Magnetic moments of TmTb2Co3Al8 (Immm)

The starting structure is that of Tm3Ir3Ga8 (Immm), with the Tm on one of its sites replaced by Tb, Ir replaced by Co, and Ga replaced by Al.

Method
VASP relaxed the atoms and the lattice in PBE, with PBE PAW potentials (Al, Co, Tb_3, Tm_3), a 520 eV cutoff, Gaussian smearing of 0.1 eV and 7×7×7 k-points along the computed cell's own vectors. The spins are collinear and spin–orbit coupling is left out, so no moment has an orbital part. An atom's moment is the part within a sphere round it, so the atoms' moments needn't add up to the cell's. In a test, a search of spin orders like the one below ended with antiparallel spins for three in four known antiferromagnets, and with parallel ones for seven in eight ferromagnets.

Computing times, on virtual CPUs of a shared server
Method | k-points | Work | Runs | Total CPU time
PBE (VASP) | 7×7×7 | 1 cell of 14 atoms, relaxed | 6 | 9.5 h
A total includes any relaxation, mostly from another method's geometry, and further runs for band edges, spin states, other properties or references, whose cells and meshes can differ.

The 4f electrons of Tb are frozen in the core, as in Tb³⁺, so no computed moment includes theirs. By Hund's rules the free ion has 9 μB, from spin and orbit together, and a crystal's field can lower that. The 4f electrons of Tm are frozen in the core, as in Tm³⁺, so no computed moment includes theirs. By Hund's rules the free ion has 7 μB, from spin and orbit together, and a crystal's field can lower that. The PBE formation energy is against the pure elements, each relaxed by the same method, and has no fitted corrections. In a test on known compounds, such values lay typically 0.05 eV per atom from measured enthalpies, and over 0.18 in one case of ten. It doesn't show whether the crystal is stable against other compounds.

Structure
The crystal is orthorhombic (Immm). Its 14-atom cell in extended XYZ format, in Å:
14
Lattice="4.1961 0 0 -2.098 4.8329 6.0967 2.098 -4.8329 6.0967" pbc="T T T"
Al 4.196 -2.789 4.763
Al 0 2.789 7.431
Al 0 2.789 4.763
Al 4.196 -2.789 7.431
Al 2.098 1.351 8.116
Al 2.098 -1.351 4.078
Al 2.098 -1.351 8.116
Al 2.098 1.351 4.078
Co 2.098 0 0
Co 2.098 2.721 6.097
Co 2.098 -2.721 6.097
Tb 0 0 2.094
Tb 0 0 10.1
Tm 0 0 6.097

Spin moments in μB, without the 4f electrons of Tb and Tm, in the same order of atoms:
PBE: 0.00 0.00 0.00 0.00 0.00 0.00 0.00 0.00 0.05 0.02 0.02 0.00 0.00 0.00

Results
Property | Method and value
Net spin moment of the 14-atom cell, without the 4f electrons of Tb and Tm | PBE gives 0.08 μB
Formation energy | PBE gives −0.449 eV/atom
Volume | PBE gives 17.66 Å³ per atom

In PBE the state given has no atom with a moment of 0.1 μB or more, and no gap or one of under 0.1 eV. Its spins started with sizes of 2.5 μB on Co. The crystal was first relaxed from a start with parallel spins, and two other patterns of signs were then tried at that geometry. The first state is the one given. The nearest other had no atom with a moment of 0.1 μB or more, with a net moment of 0.00 μB for this cell, and lay within 1 meV per atom of Co of it, above or below. So small a difference leaves the true order open. The relaxation kept the symmetry of the atoms and their starting spins. Any distortions of under 0.02 Å were then averaged out.